Relaxed structures: Ag7Cu2

Films of Ag7Cu2 with (100) faces were cut to different thicknesses. Each has the bulk's composition, and bare surfaces. Indices refer to the conventional cell of the ordered crystal (P-1). On the cubic axes of the simpler crystal in which Cu and Ag aren't told apart, (100) is of the type {321}. The in-plane lattice was held at the bulk's, and all atoms relaxed.

Ag7Cu2 (P-1), relaxed in PBEsol:
{"group": "P-1", "cell": {"a": 4.846, "b": 4.881, "c": 6.214, "alpha": 83.43, "beta": 75.74, "gamma": 79.95}, "sites": [["Ag", "1a", 0, 0, 0], ["Ag", "2i", 0.2222, 0.4506, 0.1231], ["Ag", "2i", 0.3197, 0.6658, 0.6594], ["Ag", "2i", 0.4454, 0.8965, 0.2314], ["Cu", "2i", 0.1063, 0.2196, 0.5544]]}
